Au2AgSn3 (R-3c)

Au2AgSn3 was modelled from Au2CuSn3 (R-3c; itself made from AuSn by substitution) by replacing Cu by Ag.

Our DFT code relaxed the cell in PBEsol, with our DFT code's soft PAW datasets, plane waves to 420 eV, Gaussian smearing of 0.1 eV. A copy was also relaxed with the machine-learned potential SevenNet-0.

Computing times, on virtual CPUs of a shared Intel Xeon (Granite Rapids) server
Method | k-points | One run
PBEsol (our DFT code) | 5×5×5 | 90 s on 1 CPU
r2SCAN (VASP) | 5×5×5 | not given
SevenNet-0 | n/a | under 1 s on 1 CPU
One run is the wall time to compute the 12-atom cell from scratch, at fixed geometry with those k-points, plus any analysis of its bands, orbitals and charges, which differs between methods.

The density of states is a broadened average over interpolated bands, and can be 20% or more from the value at the Fermi level itself. PBEsol: This metal's shear constants change too much with the k-mesh or smearing to give.

The crystal is trigonal (R-3c). Its primitive cell in fractional coordinates:
a, b, c = 7.038, 7.038, 7.038 Å; α, β, γ = 64.37°, 64.37°, 64.37°
Ag 0 0 0
Ag 0.5 0.5 0.5
Sn 0.5806 0.9194 0.25
Sn 0.4194 0.0806 0.75
Sn 0.9194 0.25 0.5806
Sn 0.75 0.4194 0.0806
Sn 0.25 0.5806 0.9194
Sn 0.0806 0.75 0.4194
Au 0.165 0.165 0.165
Au 0.335 0.335 0.335
Au 0.835 0.835 0.835
Au 0.665 0.665 0.665

Property | PBEsol | SevenNet-0
Formation energy (eV/atom) | −0.149 | −0.139
Volume per atom (Å³) | 22.51 | 23.86
Bulk modulus (GPa) | 85 | 69
Density of states within 0.4 eV of E_F (states/eV per atom) | 0.36 | n/a
Highest phonon at Γ (cm⁻¹) | 182 | 129

It has no band gap in PBEsol.

At 0 K, PBEsol finds no imaginary vibration at the zone centre.